Computed properties of Ta3CSe3 (R-3)

The starting structure is a calculated one from the Alexandria database (agm005918782).

Method
The geometry is from r2SCAN+D3(BJ) (our DFT code, 500 eV cutoff) under symmetry constraints. Single-point runs followed with the hybrid HSE06+D3(BJ) (our DFT code). Values from rVV10 (our DFT code) follow a separate relaxation.

Computing times, on virtual CPUs of a shared AMD EPYC server
Method | k-points | One run
r2SCAN+D3(BJ) (our DFT code) | 6×6×6 | 98 s on 1 CPU
r2SCAN+D3(BJ) (VASP) | 6×6×6 | not given
rVV10 (our DFT code) | 6×6×6 | 70 s on 1 CPU
r2SCAN (our DFT code) | 6×6×6 | 70 s on 1 CPU
HSE06+D3(BJ) (our DFT code) | 6×6×6 | 59 s on 12 CPUs
One run is the wall time to compute the 14-atom cell from scratch, at fixed geometry with those k-points, plus any analysis of its bands, orbitals and charges, which differs between methods.

The formation energy's elemental references include diamond-cubic C. HSE06+D3(BJ) tends to make a metal's bands too wide and its moments too large, so a GGA is often nearer to measurement. The density of states is a broadened average over interpolated bands, and can be 20% or more from the value at the Fermi level itself.

Properties
Property | Method and value
Formation energy (eV/atom) | r2SCAN+D3(BJ) gives −0.810, rVV10 gives −0.635
Volume per atom (Å³) | r2SCAN+D3(BJ) gives 18.27, rVV10 gives 18.97
Bulk modulus (GPa) | rVV10 gives 64
Density of states within 0.4 eV of E_F (states/eV per atom) | r2SCAN+D3(BJ) gives 0.39, HSE06+D3(BJ) gives 0.27, rVV10 gives 0.44

It has no band gap in r2SCAN+D3(BJ), and the states at the Fermi level are mainly Ta d and Se p. It has none in HSE06+D3(BJ) either.

Stability
At 0 K, rVV10 finds no imaginary vibration at the zone centre.

Structure
The crystal is trigonal (R-3). Its primitive cell in extended XYZ format, in Å:
14
Lattice="2.8533 4.9421 0 -2.8533 4.9421 0 0 -3.2947 9.0704" pbc="T T T"
C 0 3.295 9.069
C 0 3.295 0.001
Se -0.97 4.941 2.945
Se 0.97 1.648 6.125
Se 1.911 3.311 2.945
Se -1.911 3.278 6.125
Se -0.941 1.631 2.945
Se 0.941 4.958 6.125
Ta -0.85 1.647 7.856
Ta 0.85 4.943 1.215
Ta -1.002 4.855 7.856
Ta 1.002 1.735 1.215
Ta 1.852 3.383 7.856
Ta -1.852 3.207 1.215